YbSnWO6 (P4mm)

This crystal was modelled from YbHfWO6 (Pmm2; itself made from EuTa2O6 by substitution) by replacing Hf by Sn.

How was it computed?
We optimised the atoms and lattice with plane-wave PBEsol in VASP, keeping the symmetry. We then ran r2SCAN (our DFT code) and PBE (our DFT code) on the result. For comparison we relaxed it with the machine-learned potential PET-OMat-S.

Computing times, on virtual CPUs of a shared Intel Xeon (Granite Rapids) server
Method | k-points | One run
PBEsol (VASP) | 9×9×4 | not given
PBE (our DFT code) | 9×9×4 | 3.2 min on 1 CPU
r2SCAN (our DFT code) | 9×9×4 | 6.8 min on 1 CPU
PET-OMat-S | n/a | under 1 s on 1 CPU
One run is the wall time to compute the 9-atom cell from scratch, at fixed geometry with those k-points, plus any analysis of its bands, orbitals and charges, which differs between methods.

A machine-learned potential finds that this structure, once disturbed, distorts and gains at least 104 meV per atom. The density of states is a broadened average over interpolated bands, and can be 20% or more from the value at the Fermi level itself. Spin-orbit coupling is left out of the properties listed below, though the crystal holds W. PBEsol: The 4f electrons are frozen in the core as in Yb2+, so there are no 4f levels or moments. PBEsol (VASP): With the Yb_2 pseudopotential, volumes can be far from those in all-electron runs with the same functional: YbO's is 5% smaller and YbF2's over 10% smaller, while YbS's is 4% larger.

Where are the atoms?
Tetragonal, P4mm (No. 99), with a = 3.863 Å, c = 8.017 Å
O 2c (0, 1/2, 0.204), 2c (0, 1/2, 0.764), 1b (1/2, 1/2, 0.521), 1b (1/2, 1/2, 0.985)
Yb 1a (0, 0, 0.036)
Sn 1b (1/2, 1/2, 0.271)
W 1b (1/2, 1/2, 0.753)

What is known of its stability?
At 0 K, PET-OMat-S finds it unstable, with imaginary vibration at the zone centre (down to 92i cm⁻¹).

What does the calculation predict?
Band gap (eV): PBEsol gives 0.16, r2SCAN gives 0.00, PBE gives 0.00
Formation energy (eV/atom): PBEsol gives −2.373
Volume per atom (Å³): PBEsol gives 13.29, PET-OMat-S gives 14.01
Density of states at E_F (states/eV per atom): r2SCAN gives 0.64, PBE gives 0.65

In our DFT code, PBEsol gives a band gap of 0.00 eV.